Relaxed structures: SiC

The crystal structure of SiC was changed from R3m to zinc blende, P63mc (form 1) or P63mc (form 2). The composition was held, and the atoms and the lattice relaxed within each structure's symmetry.

SiC (F-43m), relaxed in AM05 (SIESTA):
{"group": "F-43m", "cell": {"a": 4.372}, "sites": [["C", "4a", 0, 0, 0], ["Si", "4c", 0.25, 0.25, 0.25]]}

SiC (P63mc), started as P63mc (form 1), relaxed in AM05 (SIESTA):
{"group": "P6_3mc", "cell": {"a": 3.09, "c": 15.156}, "sites": [["C", "2a", 0, 0, 0.3744], ["C", "2b", "1/3", "2/3", 0.0415], ["C", "2b", "1/3", "2/3", 0.708], ["Si", "2a", 0, 0, 0.4997], ["Si", "2b", "1/3", "2/3", 0.1665], ["Si", "2b", "1/3", "2/3", 0.833]]}
